Relaxed structures: V2Cl

Films of V2Cl with (001) faces were cut to different thicknesses. Each has the bulk's composition, and bare surfaces. The in-plane lattice was held at the bulk's, and all atoms relaxed.

V2Cl (C222), relaxed in PBE (GPAW):
{"group": "C222", "cell": {"a": 3.244, "b": 4.87, "c": 5.74}, "sites": [["Cl", "2a", 0, 0, 0], ["V", "4k", 0.25, 0.25, 0.3489]]}

The (001) surface of V2Cl (C222), 5.7 Å film, relaxed in PBE (GPAW):
3
Lattice="2.9257 0.0015 0 -1.1287 2.6992 0 0 0 17.0092" pbc="T T F"
V 1.463 0.001 6.617
Cl 0 0 8.505
V -0.564 1.35 10.392

The (001) surface of V2Cl (C222), 11.5 Å film, relaxed in PBE (GPAW):
6
Lattice="2.9257 0.0015 0 -1.1287 2.6992 0 0 0 22.753" pbc="T T F"
V 1.463 0.001 6.595
Cl 0 0 8.49
V -0.564 1.35 10.502
V 1.463 0.001 12.251
Cl 0 0 14.263
V -0.564 1.35 16.158

The (001) surface of V2Cl (C222), 17.2 Å film, relaxed in PBE (GPAW):
9
Lattice="2.9257 0.0015 0 -1.1287 2.6992 0 0 0 28.4969" pbc="T T F"
V 1.463 0.001 6.595
Cl 0 0 8.488
V -0.564 1.35 10.504
V 1.463 0.001 12.245
Cl 0 0 14.248
V -0.564 1.35 16.252
V 1.463 0.001 17.993
Cl 0 0 20.009
V -0.564 1.35 21.902

The (001) surface of V2Cl (C222), 23.0 Å film, relaxed in PBE (GPAW):
12
Lattice="2.9257 0.0015 0 -1.1287 2.6992 0 0 0 34.2408" pbc="T T F"
V 1.463 0.001 6.595
Cl 0 0 8.488
V -0.564 1.35 10.503
V 1.463 0.001 12.245
Cl 0 0 14.246
V -0.564 1.35 16.253
V 1.463 0.001 17.987
Cl 0 0 19.995
V -0.564 1.35 21.996
V 1.463 0.001 23.737
Cl 0 0 25.753
V -0.564 1.35 27.646
